Hexagonal TiWMo2Co12 from first principles

This crystal was built from TaWMo2Co12 (P-6m2; itself made from TaMoCo6 by substitution) by replacing Ta by Ti.

Structure relaxed by PBEsol in the program VASP. Also run on that structure: r2SCAN (VASP) and SCAN+rVV10 (VASP). Relaxed separately: the machine-learned potential PET-OMat-S.

Computing times, on virtual CPUs of a shared Intel Xeon server
Method | k-points | One run
PBEsol (VASP) | 7×7×4 | 1.9 min on 4 CPUs
r2SCAN (VASP) | 7×7×4 | 4.2 min on 6 CPUs
SCAN+rVV10 (VASP) | 7×7×4 | 9.2 min on 6 CPUs
PET-OMat-S | n/a | under 1 s on 1 CPU
One run is the wall time to compute the 16-atom cell from scratch, at fixed geometry with those k-points, plus any analysis of its bands, orbitals and charges, which differs between methods.

The properties listed below are for a state with no moment on Co. SCAN+rVV10 is the meta-GGA SCAN with nonlocal correlation for dispersion forces. The density of states is a broadened average over interpolated bands, and can be 20% or more from the value at the Fermi level itself. A review of the runs doubts the formation energy and density of states from r2SCAN (VASP) and SCAN+rVV10 (VASP), as a missing or small moment may come from starting with too little spin, or none.

data_TiWMo2Co12
_symmetry_space_group_name_H-M 'P-6m2'
_symmetry_Int_Tables_number 187
_cell_length_a 5.029
_cell_length_b 5.029
_cell_length_c 8.06
_cell_angle_alpha 90
_cell_angle_beta 90
_cell_angle_gamma 120
loop_
_atom_site_label
_atom_site_fract_x
_atom_site_fract_y
_atom_site_fract_z
Co1 0.3197 0.1599 0.2513
Co2 0.161 0.322 0
Co3 0.1614 0.3229 0.5
Mo1 0.3333 0.6667 0.2472
Ti1 0.6667 0.3333 0
W1 0.6667 0.3333 0.5

Property | Method and value
Formation energy (eV/atom) | PBEsol gives −0.173, PET-OMat-S gives −0.134
Volume per atom (Å³) | PBEsol gives 11.03, PET-OMat-S gives 11.46
Bulk modulus (GPa) | PET-OMat-S gives 222
Density of states within 0.4 eV of E_F (states/eV per atom) | PBEsol gives 0.95, r2SCAN gives 0.85, SCAN+rVV10 gives 0.82

It has no band gap in PBEsol, and the states at the Fermi level are mainly Co d.

At 0 K, PET-OMat-S finds no imaginary vibration in a supercell of 64 atoms.